Relaxed structures: PdNi2Sn

In PdNi2Sn, every Ni atom was replaced by Ag or Au. Each began in the structure of PdNi2Sn, and the atoms and the lattice relaxed within its symmetry.

PdNi2Sn (Fm-3m), unstable to distortion according to a learned potential, relaxed in RPBE (VASP):
{"group": "Fm-3m", "cell": {"a": 6.159}, "sites": [["Ni", "8c", 0.25, 0.25, 0.25], ["Pd", "4a", 0, 0, 0], ["Sn", "4b", 0, 0, 0.5]]}

PdAg2Sn (Fm-3m), unstable to distortion according to a learned potential, relaxed in RPBE (VASP):
{"group": "Fm-3m", "cell": {"a": 6.741}, "sites": [["Ag", "8c", 0.25, 0.25, 0.25], ["Pd", "4a", 0, 0, 0], ["Sn", "4b", 0, 0, 0.5]]}

PdAu2Sn (Fm-3m), unstable to distortion according to a learned potential, relaxed in RPBE (VASP):
{"group": "Fm-3m", "cell": {"a": 6.753}, "sites": [["Au", "8c", 0.25, 0.25, 0.25], ["Pd", "4a", 0, 0, 0], ["Sn", "4b", 0, 0, 0.5]]}

PdAg2Sn (Fm-3m), held on the lattice of PdNi2Sn, relaxed in PBEsol (GPAW):
{"group": "Fm-3m", "cell": {"a": 6.009}, "sites": [["Ag", "8c", 0.25, 0.25, 0.25], ["Pd", "4a", 0, 0, 0], ["Sn", "4b", 0, 0, 0.5]]}

PdAg2Sn (Fm-3m), held on the lattice of PdNi2Sn, relaxed in RPBE (VASP):
{"group": "Fm-3m", "cell": {"a": 6.159}, "sites": [["Ag", "8c", 0.25, 0.25, 0.25], ["Pd", "4a", 0, 0, 0], ["Sn", "4b", 0, 0, 0.5]]}
